Relaxed structures: SiGe

Films of SiGe with (10-10) faces were cut to different thicknesses. Hydrogen caps every broken bond. The in-plane lattice was held at the bulk's, and all atoms relaxed.

The (10-10) surface of SiGe (P63mc), 6.8 Å film, hydrogen-capped, relaxed in PBEsol (VASP):
12
Lattice="3.9007 0 0 0 6.4394 0 0 0 20.4382" pbc="T T F"
H 1.95 0.497 6.544
H 1.95 3.55 6.579
Si 1.95 4.037 8.004
Ge 1.95 6.432 8.006
Si 0 0.813 9.101
Ge 0 3.214 9.098
Si 0 4.033 11.337
Ge 0 6.434 11.341
Si 1.95 0.817 12.435
Ge 1.95 3.213 12.432
H 1.95 0.33 13.859
H 1.95 3.717 13.895

The (10-10) surface of SiGe (P63mc), 10.1 Å film, hydrogen-capped, relaxed in PBEsol (VASP):
16
Lattice="3.9007 0 0 0 6.4394 0 0 0 23.815" pbc="T T F"
H 1.95 0.497 6.545
H 1.95 3.55 6.581
Si 1.95 4.037 8.006
Ge 1.95 6.432 8.009
Si 0 0.814 9.104
Ge 0 3.214 9.101
Si 0 4.027 11.345
Ge 0 6.436 11.348
Si 1.95 0.807 12.47
Ge 1.95 3.217 12.467
Si 1.95 4.034 14.711
Ge 1.95 6.434 14.714
Si 0 0.817 15.809
Ge 0 3.213 15.806
H 0 0.33 17.234
H 0 3.717 17.27

The (10-10) surface of SiGe (P63mc), 13.5 Å film, hydrogen-capped, relaxed in PBEsol (VASP):
20
Lattice="3.9007 0 0 0 6.4394 0 0 0 27.1918" pbc="T T F"
H 1.95 0.497 6.546
H 1.95 3.549 6.583
Si 1.95 4.037 8.008
Ge 1.95 6.433 8.009
Si 0 0.814 9.104
Ge 0 3.215 9.103
Si 0 4.027 11.348
Ge 0 6.437 11.349
Si 1.95 0.808 12.472
Ge 1.95 3.217 12.471
Si 1.95 4.027 14.72
Ge 1.95 6.436 14.721
Si 0 0.807 15.844
Ge 0 3.217 15.843
Si 0 4.034 18.088
Ge 0 6.434 18.089
Si 1.95 0.817 19.184
Ge 1.95 3.213 19.182
H 1.95 0.33 20.609
H 1.95 3.717 20.646

The (10-10) surface of SiGe (P63mc), 16.9 Å film, hydrogen-capped, relaxed in PBEsol (VASP):
24
Lattice="3.9007 0 0 0 6.4394 0 0 0 30.5687" pbc="T T F"
H 1.95 0.497 6.547
H 1.95 3.549 6.585
Si 1.95 4.037 8.01
Ge 1.95 6.433 8.011
Si 0 0.814 9.106
Ge 0 3.214 9.105
Si 0 4.027 11.35
Ge 0 6.437 11.35
Si 1.95 0.808 12.473
Ge 1.95 3.217 12.473
Si 1.95 4.028 14.723
Ge 1.95 6.436 14.724
Si 0 0.808 15.846
Ge 0 3.217 15.845
Si 0 4.027 18.095
Ge 0 6.436 18.096
Si 1.95 0.807 19.219
Ge 1.95 3.217 19.218
Si 1.95 4.034 21.463
Ge 1.95 6.434 21.464
Si 0 0.817 22.559
Ge 0 3.213 22.558
H 0 0.329 23.984
H 0 3.716 24.022
